Relaxed structures: ZrSiO4

In ZrSiO4, every Zr atom was replaced by Ge, Hf or W. Each began in the structure of ZrSiO4, and the atoms and the lattice relaxed within its symmetry.

GeSiO4 (I-4m2), held on the lattice of ZrSiO4, relaxed in PBEsol (GPAW):
{"group": "I-4m2", "cell": {"a": 3.717, "c": 9.886}, "sites": [["Ge", "2a", 0, 0, 0], ["O", "4e", 0, 0, 0.2051], ["O", "4f", 0, 0.5, 0.5615], ["Si", "2d", 0, 0.5, 0.75]]}
